Relaxed structures: ScNbP2Br2

Sheets with different numbers of (100) layers were taken from layered ScNbP2Br2, stacked as in the bulk. Indices refer to the conventional cell of the ordered crystal (Pm). Each sheet stands free in vacuum, and its atoms and in-plane lattice relaxed.

ScNbP2Br2 (Pm), relaxed in PBE+D3(BJ) (VASP):
{"group": "Pm", "cell": {"a": 5.745, "b": 3.605, "c": 6.581, "beta": 91.56}, "sites": [["Br", "1a", 0.7439, 0, 0.3285], ["Br", "1b", 0.2612, 0.5, 0.1734], ["Nb", "1b", 0.0146, 0.5, 0.555], ["P", "1a", 0.2656, 0, 0.6701], ["P", "1b", 0.73, 0.5, 0.7969], ["Sc", "1a", 0.9849, 0, 0.9761]]}

A sheet of ScNbP2Br2 (Pm), 1 layer, relaxed in PBE+D3(BJ) (VASP):
6
Lattice="6.5855 0 0 0 3.6406 0 0 0 16.0766" pbc="T T F"
Br 4.429 0 6.506
P 1.185 1.82 6.551
Nb 2.929 1.82 8.044
Sc 0.127 0 8.061
P 2.305 0 9.481
Br 5.489 1.82 9.664

A sheet of ScNbP2Br2 (Pm), 2 layers, relaxed in PBE+D3(BJ) (VASP):
12
Lattice="6.5786 0 0 0 3.6265 0 0 0 21.8189" pbc="T T F"
Br 4.41 0 6.474
P 1.253 1.813 6.5
Sc 0.147 0 7.955
Nb 2.94 1.813 8.068
P 2.254 0 9.508
Br 5.477 1.813 9.53
Br 4.553 0 12.345
P 1.384 1.813 12.296
Sc 0.288 0 13.809
Nb 3.075 1.813 13.864
P 2.421 0 15.291
Br 5.638 1.813 15.427

A sheet of ScNbP2Br2 (Pm), 3 layers, relaxed in PBE+D3(BJ) (VASP):
18
Lattice="6.5779 0 0 0 3.6194 0 0 0 27.5612" pbc="T T F"
Br 4.417 0 6.463
P 1.263 1.81 6.488
Sc 0.155 0 7.944
Nb 2.949 1.81 8.058
P 2.259 0 9.502
Br 5.483 1.81 9.519
P 1.441 1.81 12.246
Br 4.535 0 12.315
Sc 0.308 0 13.709
Nb 3.084 1.81 13.872
P 2.376 0 15.306
Br 5.634 1.81 15.294
P 1.539 1.81 18.048
Br 4.706 0 18.1
Sc 0.44 0 19.564
Nb 3.228 1.81 19.619
P 2.571 0 21.049
Br 5.789 1.81 21.184
